Relaxed structures: InGa5Al2N8

One point defect at a time was put into InGa5Al2N8: Al vacancy (site 2 of 2); Al interstitial; In interstitial. The perfect cell has 32 atoms. Its lattice was held, and the atoms relaxed.

InGa5Al2N8 (P-42m), relaxed in r2SCAN:
{"group": "P-42m", "cell": {"a": 4.531, "c": 9.038}, "sites": [["Al", "1a", 0, 0, 0], ["Al", "1c", 0, 0, 0.5], ["Ga", "1d", 0.5, 0.5, 0], ["Ga", "4m", 0, 0.5, 0.2433], ["In", "1b", 0.5, 0.5, 0.5], ["N", "4n", 0.2285, 0.2285, 0.367], ["N", "4n", 0.2463, 0.2463, 0.8811]]}

InGa5Al2N8 (P-42m), relaxed in r2SCAN+rVV10:
{"group": "P-42m", "cell": {"a": 4.522, "c": 9.02}, "sites": [["Al", "1a", 0, 0, 0], ["Al", "1c", 0, 0, 0.5], ["Ga", "1d", 0.5, 0.5, 0], ["Ga", "4m", 0, 0.5, 0.2433], ["In", "1b", 0.5, 0.5, 0.5], ["N", "4n", 0.2284, 0.2284, 0.3669], ["N", "4n", 0.2464, 0.2464, 0.8811]]}

A neutral Al vacancy (site 2 of 2) in InGa5Al2N8 (P-42m), 32-atom cell, spin-polarized, relaxed in r2SCAN:
{"group": "I-4m2", "cell": {"a": 6.407, "c": 18.076}, "sites": [["Al", "2c", 0, 0.5, 0.25], ["Al", "4f", 0, 0.5, 0.5036], ["Ga", "2a", 0, 0, 0], ["Ga", "2b", 0, 0, 0.5], ["Ga", "16j", 0.2442, 0.2531, 0.1194], ["In", "4e", 0, 0, 0.2468], ["N", "8i", 0, 0.2365, 0.6727], ["N", "8i", 0, 0.2502, 0.9398], ["N", "8i", 0, 0.2587, 0.444], ["N", "8i", 0, 0.2737, 0.1829]]}

A neutral Al vacancy (site 2 of 2) in InGa5Al2N8 (P-42m), 32-atom cell, spin-polarized, relaxed in PBEsol:
{"group": "I-4m2", "cell": {"a": 6.406, "c": 18.089}, "sites": [["Al", "2b", 0, 0, 0.5], ["Al", "4e", 0, 0, 0.2465], ["Ga", "2c", 0, 0.5, 0.25], ["Ga", "2d", 0, 0.5, 0.75], ["Ga", "16j", 0.2449, 0.2472, 0.3698], ["In", "4f", 0, 0.5, 0.0025], ["N", "8i", 0, 0.2272, 0.4329], ["N", "8i", 0, 0.2418, 0.6938], ["N", "8i", 0, 0.25, 0.1898], ["N", "8i", 0, 0.262, 0.923]]}

A neutral Al vacancy (site 2 of 2) in InGa5Al2N8 (P-42m), 32-atom cell, spin-polarized, relaxed in r2SCAN+rVV10:
{"group": "I-4m2", "cell": {"a": 6.395, "c": 18.04}, "sites": [["Al", "2c", 0, 0.5, 0.25], ["Al", "4f", 0, 0.5, 0.5034], ["Ga", "2a", 0, 0, 0], ["Ga", "2b", 0, 0, 0.5], ["Ga", "16j", 0.2444, 0.2527, 0.1195], ["In", "4e", 0, 0, 0.2468], ["N", "8i", 0, 0.2383, 0.6731], ["N", "8i", 0, 0.2503, 0.9399], ["N", "8i", 0, 0.2583, 0.4438], ["N", "8i", 0, 0.2737, 0.1829]]}

A neutral Al interstitial in InGa5Al2N8 (P-42m), 32-atom cell, relaxed in r2SCAN:
33
Lattice="-4.5305 4.5305 0 -4.5305 -4.5305 0 4.5305 0 9.0379" pbc="T T T"
N -5.422 -1.064 0.794
N -3.558 -3.291 0.981
N -3.333 1.157 0.99
N -0.994 -1.009 1.081
Ga -4.495 -2.04 2.159
Ga -6.422 -0.374 2.241
Ga -2.278 0.062 2.166
Ga -4.555 2.048 2.169
Al 0.366 -0.063 2.271
N -0.881 1.012 3.225
N -3.377 -0.981 3.314
N -5.524 0.925 3.295
N 0.337 -1.303 3.65
In -2.275 2.456 4.319
In -2.122 -2.252 4.468
Al -4.433 0.03 4.525
Al -0.165 0.036 4.753
N -3.412 1.139 5.665
N 1.05 1.099 5.676
N -0.986 3.541 5.661
N -1.156 -0.989 5.901
Ga 2.314 0.051 6.726
Ga 0.049 -2.198 6.794
Ga 0.023 2.344 6.779
Ga -2.301 0.124 6.879
N -1.133 -3.342 7.847
N 1.234 -1.06 7.87
N -3.425 -1.049 7.932
N -1.076 1.229 7.951
Al -0.025 -4.433 8.832
Al 0.125 0.088 8.863
Ga -2.215 -2.157 8.958
Ga 2.285 -2.211 9.025

A neutral Al interstitial in InGa5Al2N8 (P-42m), 32-atom cell, relaxed in PBEsol:
33
Lattice="-4.5295 4.5295 0 -4.5295 -4.5295 0 4.5295 0 9.0443" pbc="T T T"
N -5.412 -1.076 0.799
N -3.524 -3.307 0.994
N -3.332 1.156 0.987
N -0.997 -1.007 1.086
Ga -4.468 -2.042 2.153
Ga -6.437 -0.364 2.216
Ga -2.281 0.071 2.171
Ga -4.555 2.04 2.165
Al 0.349 -0.07 2.278
N -0.884 1.039 3.228
N -3.376 -0.98 3.318
N -5.533 0.917 3.29
N 0.318 -1.308 3.661
In -2.291 2.454 4.329
In -2.116 -2.247 4.471
Al -4.435 0.032 4.527
Al -0.172 0.053 4.765
N -3.415 1.139 5.673
N 1.058 1.107 5.681
N -0.994 3.534 5.656
N -1.159 -0.989 5.911
Ga 2.317 0.053 6.728
Ga 0.049 -2.197 6.799
Ga 0.022 2.343 6.779
Ga -2.304 0.126 6.888
N -1.13 -3.341 7.855
N -3.423 -1.056 7.937
N 1.24 -1.065 7.873
N -1.074 1.228 7.955
Al -0.02 -4.435 8.84
Al 0.13 0.086 8.865
Ga -2.215 -2.162 8.966
Ga 2.296 -2.206 9.033

A neutral Al interstitial in InGa5Al2N8 (P-42m), 32-atom cell, relaxed in r2SCAN+rVV10:
33
Lattice="-4.5216 4.5216 0 -4.5216 -4.5216 0 4.5216 0 9.0201" pbc="T T T"
N -5.408 -1.065 0.791
N -3.543 -3.288 0.983
N -3.326 1.155 0.986
N -0.994 -1.007 1.079
Ga -4.481 -2.036 2.156
Ga -6.416 -0.378 2.229
Ga -2.274 0.065 2.163
Ga -4.549 2.041 2.16
Al 0.36 -0.066 2.269
N -0.88 1.016 3.221
N -3.368 -0.979 3.308
N -5.518 0.916 3.283
N 0.32 -1.307 3.648
In -2.276 2.453 4.308
In -2.11 -2.245 4.458
Al -4.425 0.029 4.515
Al -0.166 0.041 4.748
N -0.985 3.531 5.647
N -3.406 1.138 5.654
N 1.053 1.099 5.664
N -1.155 -0.984 5.895
Ga 2.312 0.051 6.711
Ga 0.05 -2.192 6.781
Ga 0.025 2.34 6.764
Ga -2.299 0.128 6.869
N -1.13 -3.336 7.831
N 1.235 -1.059 7.854
N -3.418 -1.047 7.917
N -1.073 1.228 7.936
Al -0.024 -4.424 8.815
Al 0.127 0.088 8.843
Ga -2.21 -2.154 8.939
Ga 2.284 -2.205 9.01
